Relaxed structures: MnZnSe2

In MnZnSe2, every Se atom was replaced by S or Te. Each began in the structure of MnZnSe2, and the atoms and the lattice relaxed within its symmetry.

MnZnSe2 (P-4m2), spin-polarized, relaxed in r2SCAN+rVV10 (our DFT code):
{"group": "P-4m2", "cell": {"a": 4.154, "c": 5.294}, "sites": [["Mn", "1b", 0.5, 0.5, 0], ["Se", "2g", 0, 0.5, 0.73], ["Zn", "1a", 0, 0, 0]]}

MnZnSe2 (P-4m2), spin-polarized, relaxed in rVV10 (VASP):
{"group": "P-4m2", "cell": {"a": 4.15, "c": 5.394}, "sites": [["Mn", "1b", 0.5, 0.5, 0], ["Se", "2g", 0, 0.5, 0.7246], ["Zn", "1a", 0, 0, 0]]}

MnZnSe2 (P-4m2), spin-polarized, relaxed in LDA+U (our DFT code):
{"group": "P-4m2", "cell": {"a": 4.167, "c": 5.056}, "sites": [["Mn", "1b", 0.5, 0.5, 0], ["Se", "2g", 0, 0.5, 0.7184], ["Zn", "1a", 0, 0, 0]]}

MnZnSe2 (P-4m2), spin-polarized, relaxed in LDA (SIESTA):
{"group": "P-4m2", "cell": {"a": 3.992, "c": 5.15}, "sites": [["Mn", "1b", 0.5, 0.5, 0], ["Se", "2g", 0, 0.5, 0.7123], ["Zn", "1a", 0, 0, 0]]}

MnZnS2 (P-4m2), spin-polarized, relaxed in rVV10 (VASP):
{"group": "P-4m2", "cell": {"a": 4.079, "c": 4.851}, "sites": [["Mn", "1b", 0.5, 0.5, 0], ["S", "2g", 0, 0.5, 0.733], ["Zn", "1a", 0, 0, 0]]}

MnZnS2 (P-4m2), spin-polarized, relaxed in LDA+U (our DFT code):
{"group": "P-4m2", "cell": {"a": 4.125, "c": 4.449}, "sites": [["Mn", "1b", 0.5, 0.5, 0], ["S", "2g", 0, 0.5, 0.7222], ["Zn", "1a", 0, 0, 0]]}

MnZnS2 (P-4m2), spin-polarized, relaxed in LDA (SIESTA):
{"group": "P-4m2", "cell": {"a": 3.93, "c": 4.583}, "sites": [["Mn", "1b", 0.5, 0.5, 0], ["S", "2g", 0, 0.5, 0.7175], ["Zn", "1a", 0, 0, 0]]}

MnZnTe2 (P-4m2), spin-polarized, relaxed in r2SCAN+rVV10 (our DFT code):
{"group": "P-4m2", "cell": {"a": 4.282, "c": 6.114}, "sites": [["Mn", "1b", 0.5, 0.5, 0], ["Te", "2g", 0, 0.5, 0.7281], ["Zn", "1a", 0, 0, 0]]}

MnZnTe2 (P-4m2), spin-polarized, relaxed in rVV10 (VASP):
{"group": "P-4m2", "cell": {"a": 4.28, "c": 6.129}, "sites": [["Mn", "1b", 0.5, 0.5, 0], ["Te", "2g", 0, 0.5, 0.7214], ["Zn", "1a", 0, 0, 0]]}

MnZnTe2 (P-4m2), spin-polarized, relaxed in LDA+U (our DFT code):
{"group": "P-4m2", "cell": {"a": 4.29, "c": 5.855}, "sites": [["Mn", "1b", 0.5, 0.5, 0], ["Te", "2g", 0, 0.5, 0.7168], ["Zn", "1a", 0, 0, 0]]}

MnZnS2 (P-4m2), held on the lattice of MnZnSe2, spin-polarized, relaxed in r2SCAN+rVV10 (our DFT code):
{"group": "P-4m2", "cell": {"a": 4.154, "c": 5.294}, "sites": [["Mn", "1b", 0.5, 0.5, 0], ["S", "2g", 0, 0.5, 0.766], ["Zn", "1a", 0, 0, 0]]}

MnZnS2 (P-4m2), held on the lattice of MnZnSe2, spin-polarized, relaxed in rVV10 (VASP):
{"group": "P-4m2", "cell": {"a": 4.151, "c": 5.393}, "sites": [["Mn", "1b", 0.5, 0.5, 0], ["S", "2g", 0, 0.5, 0.7624], ["Zn", "1a", 0, 0, 0]]}

MnZnS2 (P-4m2), held on the lattice of MnZnSe2, spin-polarized, relaxed in LDA+U (our DFT code):
{"group": "P-4m2", "cell": {"a": 4.167, "c": 5.057}, "sites": [["Mn", "1b", 0.5, 0.5, 0], ["S", "2g", 0, 0.5, 0.7567], ["Zn", "1a", 0, 0, 0]]}
